Relaxed structures: HfTaNbC3

In HfTaNbC3, one Ta atom in 8 (site 2 of 2) was replaced by Ti or W. All runs used one cell of 48 atoms, in which the atoms and the lattice relaxed.

HfTaNbC3 (P4mm), relaxed in HSE06:
{"group": "P4mm", "cell": {"a": 3.191, "c": 13.518}, "sites": [["C", "1a", 0, 0, 0.1675], ["C", "1a", 0, 0, 0.495], ["C", "1a", 0, 0, 0.8382], ["C", "1b", 0.5, 0.5, 0.0042], ["C", "1b", 0.5, 0.5, 0.3326], ["C", "1b", 0.5, 0.5, 0.6627], ["Hf", "1a", 0, 0, 0.6644], ["Hf", "1b", 0.5, 0.5, 0.8348], ["Nb", "1b", 0.5, 0.5, 0.1685], ["Nb", "1b", 0.5, 0.5, 0.4969], ["Ta", "1a", 0, 0, 0.0035], ["Ta", "1a", 0, 0, 0.3316]]}

HfTaNbC3 (P4mm), relaxed in HISS:
{"group": "P4mm", "cell": {"a": 3.182, "c": 13.481}, "sites": [["C", "1a", 0, 0, 0.1675], ["C", "1a", 0, 0, 0.4948], ["C", "1a", 0, 0, 0.8383], ["C", "1b", 0.5, 0.5, 0.0044], ["C", "1b", 0.5, 0.5, 0.3326], ["C", "1b", 0.5, 0.5, 0.6625], ["Hf", "1a", 0, 0, 0.6644], ["Hf", "1b", 0.5, 0.5, 0.8349], ["Nb", "1b", 0.5, 0.5, 0.1686], ["Nb", "1b", 0.5, 0.5, 0.4968], ["Ta", "1a", 0, 0, 0.0036], ["Ta", "1a", 0, 0, 0.3315]]}

Ti substituting for Ta (site 2 of 2) in HfTaNbC3 (P4mm), 1 in 8, relaxed in r2SCAN:
{"group": "I4mm", "cell": {"a": 6.399, "c": 27.08}, "sites": [["C", "2a", 0, 0, 0.081], ["C", "2a", 0, 0, 0.253], ["C", "2a", 0, 0, 0.4155], ["C", "2a", 0, 0, 0.5811], ["C", "2a", 0, 0, 0.7528], ["C", "2a", 0, 0, 0.9159], ["C", "4b", 0, 0.5, 0.081], ["C", "4b", 0, 0.5, 0.2525], ["C", "4b", 0, 0.5, 0.4161], ["C", "8c", 0.2498, 0.2498, 0.998], ["C", "8c", 0.2498, 0.2498, 0.3338], ["C", "8c", 0.2499, 0.2499, 0.1684], ["Hf", "2a", 0, 0, 0.1676], ["Hf", "2a", 0, 0, 0.668], ["Hf", "4b", 0, 0.5, 0.1678], ["Hf", "8c", 0.2499, 0.2499, 0.0826], ["Nb", "8c", 0.2461, 0.2461, 0.4154], ["Nb", "8c", 0.2485, 0.2485, 0.2519], ["Ta", "2a", 0, 0, 0.4988], ["Ta", "2a", 0, 0, 0.8341], ["Ta", "2a", 0, 0, 0.9981], ["Ta", "4b", 0, 0.5, 0.334], ["Ta", "4b", 0, 0.5, 0.4984], ["Ti", "2a", 0, 0, 0.3338]]}

Ti substituting for Ta (site 2 of 2) in HfTaNbC3 (P4mm), 1 in 8, relaxed in PBEsol:
{"group": "I4mm", "cell": {"a": 6.355, "c": 26.915}, "sites": [["C", "2a", 0, 0, 0.0811], ["C", "2a", 0, 0, 0.253], ["C", "2a", 0, 0, 0.4153], ["C", "2a", 0, 0, 0.5812], ["C", "2a", 0, 0, 0.7526], ["C", "2a", 0, 0, 0.9159], ["C", "4b", 0, 0.5, 0.0811], ["C", "4b", 0, 0.5, 0.2524], ["C", "4b", 0, 0.5, 0.4161], ["C", "8c", 0.2493, 0.2493, 0.3338], ["C", "8c", 0.2499, 0.2499, 0.9981], ["C", "8c", 0.2499, 0.2499, 0.1684], ["Hf", "2a", 0, 0, 0.1677], ["Hf", "2a", 0, 0, 0.6679], ["Hf", "4b", 0, 0.5, 0.1678], ["Hf", "8c", 0.25, 0.25, 0.0827], ["Nb", "8c", 0.247, 0.247, 0.4154], ["Nb", "8c", 0.2487, 0.2487, 0.2518], ["Ta", "2a", 0, 0, 0.4987], ["Ta", "2a", 0, 0, 0.834], ["Ta", "2a", 0, 0, 0.9983], ["Ta", "4b", 0, 0.5, 0.334], ["Ta", "4b", 0, 0.5, 0.4985], ["Ti", "2a", 0, 0, 0.3339]]}

Ti substituting for Ta (site 2 of 2) in HfTaNbC3 (P4mm), 1 in 8, relaxed in HSE06:
{"group": "I4mm", "cell": {"a": 6.377, "c": 26.989}, "sites": [["C", "2a", 0, 0, 0.0809], ["C", "2a", 0, 0, 0.2535], ["C", "2a", 0, 0, 0.4152], ["C", "2a", 0, 0, 0.581], ["C", "2a", 0, 0, 0.753], ["C", "2a", 0, 0, 0.9159], ["C", "4b", 0, 0.5, 0.0809], ["C", "4b", 0, 0.5, 0.2527], ["C", "4b", 0, 0.5, 0.416], ["C", "8c", 0.2491, 0.2491, 0.3338], ["C", "8c", 0.2498, 0.2498, 0.1687], ["C", "8c", 0.2498, 0.2498, 0.9977], ["Hf", "2a", 0, 0, 0.1678], ["Hf", "2a", 0, 0, 0.6681], ["Hf", "4b", 0, 0.5, 0.168], ["Hf", "8c", 0.25, 0.25, 0.0826], ["Nb", "8c", 0.2464, 0.2464, 0.4153], ["Nb", "8c", 0.249, 0.249, 0.2521], ["Ta", "2a", 0, 0, 0.4985], ["Ta", "2a", 0, 0, 0.8342], ["Ta", "2a", 0, 0, 0.9979], ["Ta", "4b", 0, 0.5, 0.3341], ["Ta", "4b", 0, 0.5, 0.4982], ["Ti", "2a", 0, 0, 0.3338]]}

Ti substituting for Ta (site 2 of 2) in HfTaNbC3 (P4mm), 1 in 8, relaxed in HISS:
{"group": "I4mm", "cell": {"a": 6.36, "c": 26.915}, "sites": [["C", "2a", 0, 0, 0.0808], ["C", "2a", 0, 0, 0.2536], ["C", "2a", 0, 0, 0.4151], ["C", "2a", 0, 0, 0.5808], ["C", "2a", 0, 0, 0.753], ["C", "2a", 0, 0, 0.9159], ["C", "4b", 0, 0.5, 0.0808], ["C", "4b", 0, 0.5, 0.2527], ["C", "4b", 0, 0.5, 0.4161], ["C", "8c", 0.2489, 0.2489, 0.3337], ["C", "8c", 0.2498, 0.2498, 0.1688], ["C", "8c", 0.25, 0.25, 0.4976], ["Hf", "2a", 0, 0, 0.1678], ["Hf", "2a", 0, 0, 0.6681], ["Hf", "4b", 0, 0.5, 0.168], ["Hf", "8c", 0.25, 0.25, 0.0826], ["Nb", "8c", 0.2475, 0.2475, 0.4152], ["Nb", "8c", 0.249, 0.249, 0.2522], ["Ta", "2a", 0, 0, 0.4984], ["Ta", "2a", 0, 0, 0.8342], ["Ta", "2a", 0, 0, 0.9979], ["Ta", "4b", 0, 0.5, 0.3341], ["Ta", "4b", 0, 0.5, 0.4982], ["Ti", "2a", 0, 0, 0.3339]]}

W substituting for Ta (site 2 of 2) in HfTaNbC3 (P4mm), 1 in 8, relaxed in r2SCAN:
{"group": "I4mm", "cell": {"a": 6.395, "c": 27.096}, "sites": [["C", "2a", 0, 0, 0.0813], ["C", "2a", 0, 0, 0.2526], ["C", "2a", 0, 0, 0.4158], ["C", "2a", 0, 0, 0.5807], ["C", "2a", 0, 0, 0.7524], ["C", "2a", 0, 0, 0.9165], ["C", "4b", 0, 0.5, 0.081], ["C", "4b", 0, 0.5, 0.2525], ["C", "4b", 0, 0.5, 0.4162], ["C", "8c", 0.2497, 0.2497, 0.3337], ["C", "8c", 0.2498, 0.2498, 0.6684], ["C", "8c", 0.2498, 0.2498, 0.4981], ["Hf", "2a", 0, 0, 0.1677], ["Hf", "2a", 0, 0, 0.6678], ["Hf", "4b", 0, 0.5, 0.1678], ["Hf", "8c", 0.2499, 0.2499, 0.0826], ["Nb", "8c", 0.2482, 0.2482, 0.9156], ["Nb", "8c", 0.2483, 0.2483, 0.2516], ["Ta", "2a", 0, 0, 0.4981], ["Ta", "2a", 0, 0, 0.8341], ["Ta", "2a", 0, 0, 0.9984], ["Ta", "4b", 0, 0.5, 0.3342], ["Ta", "4b", 0, 0.5, 0.4983], ["W", "2a", 0, 0, 0.3343]]}

W substituting for Ta (site 2 of 2) in HfTaNbC3 (P4mm), 1 in 8, relaxed in PBEsol:
{"group": "I4mm", "cell": {"a": 6.353, "c": 26.932}, "sites": [["C", "2a", 0, 0, 0.0814], ["C", "2a", 0, 0, 0.2527], ["C", "2a", 0, 0, 0.4158], ["C", "2a", 0, 0, 0.5808], ["C", "2a", 0, 0, 0.7521], ["C", "2a", 0, 0, 0.9164], ["C", "4b", 0, 0.5, 0.0811], ["C", "4b", 0, 0.5, 0.2523], ["C", "4b", 0, 0.5, 0.4162], ["C", "8c", 0.2491, 0.2491, 0.3337], ["C", "8c", 0.2498, 0.2498, 0.6685], ["C", "8c", 0.2499, 0.2499, 0.4982], ["Hf", "2a", 0, 0, 0.1678], ["Hf", "2a", 0, 0, 0.6677], ["Hf", "4b", 0, 0.5, 0.1678], ["Hf", "8c", 0.2499, 0.2499, 0.0826], ["Nb", "8c", 0.2486, 0.2486, 0.9157], ["Nb", "8c", 0.2492, 0.2492, 0.2515], ["Ta", "2a", 0, 0, 0.4982], ["Ta", "2a", 0, 0, 0.8341], ["Ta", "2a", 0, 0, 0.9985], ["Ta", "4b", 0, 0.5, 0.3341], ["Ta", "4b", 0, 0.5, 0.4984], ["W", "2a", 0, 0, 0.3345]]}

W substituting for Ta (site 2 of 2) in HfTaNbC3 (P4mm), 1 in 8, relaxed in HSE06:
{"group": "I4mm", "cell": {"a": 6.374, "c": 27.01}, "sites": [["C", "2a", 0, 0, 0.0812], ["C", "2a", 0, 0, 0.2528], ["C", "2a", 0, 0, 0.4157], ["C", "2a", 0, 0, 0.5806], ["C", "2a", 0, 0, 0.7526], ["C", "2a", 0, 0, 0.9165], ["C", "4b", 0, 0.5, 0.0809], ["C", "4b", 0, 0.5, 0.2526], ["C", "4b", 0, 0.5, 0.4161], ["C", "8c", 0.2497, 0.2497, 0.3337], ["C", "8c", 0.2497, 0.2497, 0.6688], ["C", "8c", 0.2498, 0.2498, 0.4978], ["Hf", "2a", 0, 0, 0.1679], ["Hf", "2a", 0, 0, 0.6679], ["Hf", "4b", 0, 0.5, 0.1679], ["Hf", "8c", 0.25, 0.25, 0.0825], ["Nb", "8c", 0.2479, 0.2479, 0.9154], ["Nb", "8c", 0.2482, 0.2482, 0.2518], ["Ta", "2a", 0, 0, 0.4978], ["Ta", "2a", 0, 0, 0.8342], ["Ta", "2a", 0, 0, 0.9982], ["Ta", "4b", 0, 0.5, 0.3343], ["Ta", "4b", 0, 0.5, 0.4981], ["W", "2a", 0, 0, 0.3345]]}

W substituting for Ta (site 2 of 2) in HfTaNbC3 (P4mm), 1 in 8, relaxed in HISS:
{"group": "I4mm", "cell": {"a": 6.356, "c": 26.936}, "sites": [["C", "2a", 0, 0, 0.081], ["C", "2a", 0, 0, 0.2529], ["C", "2a", 0, 0, 0.4159], ["C", "2a", 0, 0, 0.5805], ["C", "2a", 0, 0, 0.7526], ["C", "2a", 0, 0, 0.9164], ["C", "4b", 0, 0.5, 0.0808], ["C", "4b", 0, 0.5, 0.2527], ["C", "4b", 0, 0.5, 0.4161], ["C", "8c", 0.2498, 0.2498, 0.3337], ["C", "8c", 0.2499, 0.2499, 0.6689], ["C", "8c", 0.25, 0.25, 0.9977], ["Hf", "2a", 0, 0, 0.1679], ["Hf", "2a", 0, 0, 0.668], ["Hf", "4b", 0, 0.5, 0.1679], ["Hf", "8c", 0.25, 0.25, 0.0825], ["Nb", "8c", 0.2487, 0.2487, 0.2519], ["Nb", "8c", 0.2497, 0.2497, 0.9153], ["Ta", "2a", 0, 0, 0.4978], ["Ta", "2a", 0, 0, 0.8342], ["Ta", "2a", 0, 0, 0.9982], ["Ta", "4b", 0, 0.5, 0.3343], ["Ta", "4b", 0, 0.5, 0.4981], ["W", "2a", 0, 0, 0.3347]]}
